Trigonal BaSc3Al8 from first principles

BaSc3Al8 was derived from BaCa3Al8 (P3m1) by replacing Ca by Sc.

Structure relaxed by r2SCAN in our DFT code. Relaxed separately: PBEsol (our DFT code).

Computing times, on virtual CPUs of a shared AMD EPYC server
Method | k-points | One run
r2SCAN (our DFT code) | 6×6×3 | 37 s on 1 CPU
PBEsol (our DFT code) | 6×6×3 | 17 s on 1 CPU
SCAN (GPAW) | 6×6×3 | not given
OFR2 (VASP) | 6×6×3 | not given
HSE06 (our DFT code) | 6×6×3 | 88 s on 2 CPUs
HISS+SOC (our DFT code) | 6×6×3 | 3.6 min on 8 CPUs
One run is the wall time to compute the 12-atom cell from scratch, at fixed geometry with those k-points, plus any analysis of its bands, orbitals and charges, which differs between methods.

The resistivity is only the part that phonons cause in a perfect, ordered crystal, by the Boltzmann equation with harmonic phonons and no thermal expansion. In tests, half of 74 compounds measured 1.1 to 2 times r2SCAN's value, or 1.2 to 2.1 times PBEsol's, in part from their defects. A quarter measured more, carbides often several times as much, and a few about a third less than was computed. The mean over directions is the inverse of the mean conductivity, and is near a polycrystal's value.

Property | Method and value
Formation energy (eV/atom) | r2SCAN gives −0.354, PBEsol gives −0.338
Volume per atom (Å³) | r2SCAN gives 19.81, PBEsol gives 19.45
Resistivity from phonons at 300 K (mean over directions), in μΩ cm | r2SCAN gives 45.4, PBEsol gives 50.4
Bulk modulus (GPa) | PBEsol gives 72

It has no band gap in r2SCAN, and the states at the Fermi level are mainly Sc d and Al p. It has none in HSE06 or HISS+SOC either.

At 0 K, r2SCAN finds no imaginary vibration in a supercell of 96 atoms.

The crystal is trigonal (P3m1). Its primitive cell in POSCAR format:
BaSc3Al8
1.0
5.4976 0 0
-2.7488 4.7611 0
0 0 9.08
Al Sc Ba
8 3 1
Direct
0.6667 0.3333 0.4389
0.6667 0.3333 0.9288
0.4954 0.5046 0.2034
0.4954 0.9908 0.2034
0.0092 0.5046 0.2034
0.8373 0.1627 0.671
0.8373 0.6746 0.671
0.3254 0.1627 0.671
0 0 0.3701
0.3333 0.6667 0.5005
0.3333 0.6667 0.855
0 0 0.0005